Relaxed structures: Cd2SnGeO6

In Cd2SnGeO6, every Sn atom was replaced by Si, Hf or W. Each began in the structure of Cd2SnGeO6, and the atoms and the lattice relaxed within its symmetry.

Cd2SiGeO6 (R3), relaxed in PBE (VASP):
{"group": "R3", "cell": {"a": 5.072, "c": 15.245}, "sites": [["Cd", "3a", 0, 0, 0.3666], ["Cd", "3a", 0, 0, 0.6316], ["Ge", "3a", 0, 0, 0.1607], ["O", "9b", 0.0066, 0.3975, 0.5688], ["O", "9b", 0.0233, 0.6231, 0.432], ["Si", "3a", 0, 0, 0.8386]]}
